Relaxed structures: LiGaS2

The amount of Br in LiGaS2 was varied, by putting it in place of one S atom (next to 3 Ga and 1 Li) in cells of 28, 16 and 8 atoms. In each cell the atoms and the lattice relaxed.

LiGaS2 (R3m), relaxed in PBE (VASP):
{"group": "R3m", "cell": {"a": 3.824, "c": 19.448}, "sites": [["Ga", "3a", 0, 0, 0.011], ["Li", "3a", 0, 0, 0.4912], ["S", "3a", 0, 0, 0.1224], ["S", "3a", 0, 0, 0.6254]]}

Br substituting for S (next to 3 Ga and 1 Li) in LiGaS2 (R3m), 7.14% Br, relaxed in PBE (VASP):
{"group": "R3", "cell": {"a": 10.396, "c": 19.351}, "sites": [["Br", "3a", 0, 0, 0.0532], ["Ga", "3a", 0, 0, 0.4387], ["Ga", "9b", 0.0537, 0.2697, 0.1085], ["Ga", "9b", 0.1387, 0.71, 0.4386], ["Li", "3a", 0, 0, 0.9108], ["Li", "9b", 0.0478, 0.2371, 0.5865], ["Li", "9b", 0.142, 0.7155, 0.9176], ["S", "3a", 0, 0, 0.5515], ["S", "9b", 0.0423, 0.2338, 0.7219], ["S", "9b", 0.048, 0.2382, 0.2194], ["S", "9b", 0.1421, 0.7152, 0.5514], ["S", "9b", 0.1463, 0.7141, 0.0546]]}

Br substituting for S (next to 3 Ga and 1 Li) in LiGaS2 (R3m), 12.5% Br, relaxed in PBE (VASP):
{"group": "R3m", "cell": {"a": 7.989, "c": 19.247}, "sites": [["Br", "3a", 0, 0, 0.1262], ["Ga", "3a", 0, 0, 0.5082], ["Ga", "9b", 0.0402, 0.5201, 0.5129], ["Li", "3a", 0, 0, 0.9879], ["Li", "9b", 0.1695, 0.3389, 0.3207], ["S", "3a", 0, 0, 0.6222], ["S", "9b", 0.1669, 0.3339, 0.9583], ["S", "9b", 0.171, 0.3419, 0.4598]]}

Br substituting for S (next to 3 Ga and 1 Li) in LiGaS2 (R3m), 25% Br, spin-polarized, relaxed in PBE (VASP):
8
Lattice="-2.0082 3.4784 0 -4.0165 0 0 2.0082 -1.1595 13.4363" pbc="T T T"
Ga 0 0 0.125
S 0 0 2.317
Li -4.016 2.319 2.806
Br -4.016 2.319 5.731
Ga -2.008 1.159 7.239
S -2.008 1.159 9.462
Li 0 0 10.069
S 0 0 12.637
